Relaxed structures: Mo

Films of Mo with (111) faces were cut to different thicknesses. Each has the bulk's composition, and bare surfaces. The in-plane lattice was held at the bulk's, and all atoms relaxed.

The (111) surface of Mo (Im-3m), 4.5 Å film, relaxed in PBEsol (VASP):
5
Lattice="4.4289 0 0 -2.2144 3.8355 0 0 0 16.6153" pbc="T T F"
Mo 2.214 1.278 6.76
Mo 0 2.557 7.466
Mo 0 0 8.308
Mo 2.214 1.278 9.15
Mo 0 2.557 9.855

The (111) surface of Mo (Im-3m), 5.4 Å film, relaxed in PBEsol (VASP):
6
Lattice="4.4289 0 0 -2.2144 3.8355 0 0 0 17.5191" pbc="T T F"
Mo 2.214 1.278 6.791
Mo 0 2.557 7.518
Mo 0 0 8.207
Mo 2.214 1.278 9.312
Mo 0 2.557 10.001
Mo 0 0 10.728

The (111) surface of Mo (Im-3m), 6.3 Å film, relaxed in PBEsol (VASP):
7
Lattice="4.4289 0 0 -2.2144 3.8355 0 0 0 18.4229" pbc="T T F"
Mo 2.214 1.278 6.702
Mo 0 2.557 7.495
Mo 0 0 8.227
Mo 2.214 1.278 9.211
Mo 0 2.557 10.196
Mo 0 0 10.928
Mo 2.214 1.278 11.721

The (111) surface of Mo (Im-3m), 7.2 Å film, relaxed in PBEsol (VASP):
8
Lattice="4.4289 0 0 -2.2144 3.8355 0 0 0 19.3268" pbc="T T F"
Mo 2.214 1.278 6.722
Mo 0 2.557 7.472
Mo 0 0 8.232
Mo 2.214 1.278 9.203
Mo 0 2.557 10.123
Mo 0 0 11.095
Mo 2.214 1.278 11.855
Mo 0 2.557 12.605
